Relaxed structures: CsAlSiO4

Shear strain was applied to CsAlSiO4 between [010] and [001]. The strain is the decrease of the right angle between them, in hundredths of a radian. Only the atoms relaxed in the strained cells.

CsAlSiO4 (Pna21), relaxed in PBEsol (GPAW):
{"group": "Pna2_1", "cell": {"a": 9.012, "b": 9.402, "c": 5.424}, "sites": [["Al", "4a", 0.1836, 0.9162, 0.4998], ["Cs", "4a", 0.001, 0.2963, 0.4864], ["O", "4a", 0.0096, 0.0893, 0.0004], ["O", "4a", 0.2475, 0.5319, 0.2303], ["O", "4a", 0.2475, 0.7441, 0.5634], ["O", "4a", 0.2478, 0.4747, 0.7126], ["Si", "4a", 0.1901, 0.0849, 0.0001]]}

CsAlSiO4 (Pna21), +1.2% shear strain between [010] and [001], relaxed in PBEsol (GPAW):
{"group": "Pc", "cell": {"a": 5.421, "b": 9.024, "c": 10.79, "beta": 119.47}, "sites": [["Al", "2a", 0.5837, 0.0668, 0.5839], ["Al", "2a", 0.9166, 0.4336, 0.4159], ["Cs", "2a", 0.2185, 0.2489, 0.2032], ["Cs", "2a", 0.3073, 0.251, 0.7958], ["O", "2a", 0.2388, 0.0015, 0.9677], ["O", "2a", 0.2621, 0.4982, 0.9749], ["O", "2a", 0.5863, 0.2598, 0.5891], ["O", "2a", 0.6788, 0.498, 0.2447], ["O", "2a", 0.6938, 0.0029, 0.7566], ["O", "2a", 0.802, 0.4977, 0.0326], ["O", "2a", 0.8156, 0.0013, 0.0266], ["O", "2a", 0.9108, 0.2406, 0.4092], ["Si", "2a", 0.5834, 0.44, 0.585], ["Si", "2a", 0.9163, 0.0603, 0.4149]]}

CsAlSiO4 (Pna21), +2.4% shear strain between [010] and [001], relaxed in PBEsol (GPAW):
{"group": "Pc", "cell": {"a": 5.421, "b": 9.024, "c": 10.734, "beta": 118.95}, "sites": [["Al", "2a", 0.5832, 0.067, 0.5838], ["Al", "2a", 0.9169, 0.4338, 0.4157], ["Cs", "2a", 0.2198, 0.2488, 0.2027], ["Cs", "2a", 0.3048, 0.2509, 0.7953], ["O", "2a", 0.2399, 0.001, 0.9679], ["O", "2a", 0.262, 0.4981, 0.9755], ["O", "2a", 0.5836, 0.2599, 0.5884], ["O", "2a", 0.6777, 0.4983, 0.2452], ["O", "2a", 0.696, 0.0035, 0.7572], ["O", "2a", 0.8012, 0.4972, 0.0327], ["O", "2a", 0.8172, 0.001, 0.0274], ["O", "2a", 0.9121, 0.2407, 0.4083], ["Si", "2a", 0.5818, 0.4402, 0.585], ["Si", "2a", 0.9179, 0.0605, 0.4149]]}

CsAlSiO4 (Pna21), +3.6% shear strain between [010] and [001], relaxed in PBEsol (GPAW):
{"group": "Pc", "cell": {"a": 5.421, "b": 9.024, "c": 10.678, "beta": 118.43}, "sites": [["Al", "2a", 0.5828, 0.0672, 0.5838], ["Al", "2a", 0.9171, 0.4339, 0.4155], ["Cs", "2a", 0.2211, 0.2486, 0.2023], ["Cs", "2a", 0.3021, 0.2509, 0.7947], ["O", "2a", 0.241, 0.0005, 0.968], ["O", "2a", 0.2618, 0.498, 0.9761], ["O", "2a", 0.5809, 0.2601, 0.5877], ["O", "2a", 0.6764, 0.4986, 0.2458], ["O", "2a", 0.6981, 0.004, 0.7579], ["O", "2a", 0.8006, 0.4968, 0.0328], ["O", "2a", 0.8189, 0.0006, 0.0283], ["O", "2a", 0.9135, 0.2409, 0.4074], ["Si", "2a", 0.5803, 0.4403, 0.5849], ["Si", "2a", 0.9194, 0.0606, 0.4148]]}
